Relaxed structures: MgTe

Biaxial strain was applied to MgTe in the (11-20) plane. Positive strain is tensile. The atoms and the rest of the lattice relaxed, so that the only stress is the imposed one.

MgTe (P63mc), -2% biaxial strain in the (11-20) plane, relaxed in PBEsol (VASP):
{"group": "Cmc2_1", "cell": {"a": 4.669, "b": 7.744, "c": 7.266}, "sites": [["Mg", "4a", 0, 0.3356, 0.0058], ["Te", "4a", 0, 0.3246, 0.6242]]}

MgTe (P63mc), -1% biaxial strain in the (11-20) plane, relaxed in PBEsol (VASP):
{"group": "Cmc2_1", "cell": {"a": 4.614, "b": 7.823, "c": 7.34}, "sites": [["Mg", "4a", 0, 0.3342, 0.0045], ["Te", "4a", 0, 0.3295, 0.6255]]}

MgTe (P63mc), +1% biaxial strain in the (11-20) plane, relaxed in PBEsol (VASP):
{"group": "Cmc2_1", "cell": {"a": 4.514, "b": 7.981, "c": 7.488}, "sites": [["Mg", "4a", 0, 0.3329, 0.5024], ["Te", "4a", 0, 0.3365, 0.1276]]}

MgTe (P63mc), +2% biaxial strain in the (11-20) plane, relaxed in PBEsol (VASP):
{"group": "Cmc2_1", "cell": {"a": 4.471, "b": 8.06, "c": 7.563}, "sites": [["Mg", "4a", 0, 0.3327, 0.5015], ["Te", "4a", 0, 0.3391, 0.1285]]}

MgTe (P63mc), +2% biaxial strain in the (11-20) plane, other dimensions held, relaxed in PBEsol (VASP):
{"group": "Cmc2_1", "cell": {"a": 4.562, "b": 8.06, "c": 7.563}, "sites": [["Mg", "4a", 0, 0.3331, 0.5025], ["Te", "4a", 0, 0.3361, 0.1275]]}
